Relaxed structures: Ca3Ag3SbPAs

Biaxial strain was applied to Ca3Ag3SbPAs in the (0001) plane. Positive strain is tensile. The atoms and the rest of the lattice relaxed, so that the only stress is the imposed one.

Ca3Ag3SbPAs (P-6), -1% biaxial strain in the (0001) plane, relaxed in PBEsol (VASP):
{"group": "P-6", "cell": {"a": 7.086, "c": 4.339}, "sites": [["Ag", "3j", 0.4273, 0.0774, 0], ["As", "1f", "2/3", "1/3", 0.5], ["Ca", "3k", 0.0864, 0.739, 0.5], ["P", "1c", "1/3", "2/3", 0], ["Sb", "1a", 0, 0, 0]]}

Ca3Ag3SbPAs (P-6), -0.5% biaxial strain in the (0001) plane, relaxed in PBEsol (VASP):
{"group": "P-6", "cell": {"a": 7.122, "c": 4.321}, "sites": [["Ag", "3j", 0.4263, 0.0771, 0], ["As", "1f", "2/3", "1/3", 0.5], ["Ca", "3k", 0.0857, 0.738, 0.5], ["P", "1c", "1/3", "2/3", 0], ["Sb", "1a", 0, 0, 0]]}

Ca3Ag3SbPAs (P-6), +0.5% biaxial strain in the (0001) plane, relaxed in PBEsol (VASP):
{"group": "P-6", "cell": {"a": 7.194, "c": 4.288}, "sites": [["Ag", "3j", 0.4242, 0.0765, 0], ["As", "1f", "2/3", "1/3", 0.5], ["Ca", "3k", 0.0844, 0.736, 0.5], ["P", "1c", "1/3", "2/3", 0], ["Sb", "1a", 0, 0, 0]]}

Ca3Ag3SbPAs (P-6), +1% biaxial strain in the (0001) plane, relaxed in PBEsol (VASP):
{"group": "P-6", "cell": {"a": 7.229, "c": 4.271}, "sites": [["Ag", "3j", 0.4232, 0.0762, 0], ["As", "1f", "2/3", "1/3", 0.5], ["Ca", "3k", 0.0838, 0.7351, 0.5], ["P", "1c", "1/3", "2/3", 0], ["Sb", "1a", 0, 0, 0]]}

Ca3Ag3SbPAs (P-6), +1% biaxial strain in the (0001) plane, other dimensions held, relaxed in PBEsol (VASP):
{"group": "P-6", "cell": {"a": 7.229, "c": 4.304}, "sites": [["Ag", "3j", 0.424, 0.0765, 0], ["As", "1f", "2/3", "1/3", 0.5], ["Ca", "3k", 0.0839, 0.7355, 0.5], ["P", "1c", "1/3", "2/3", 0], ["Sb", "1a", 0, 0, 0]]}
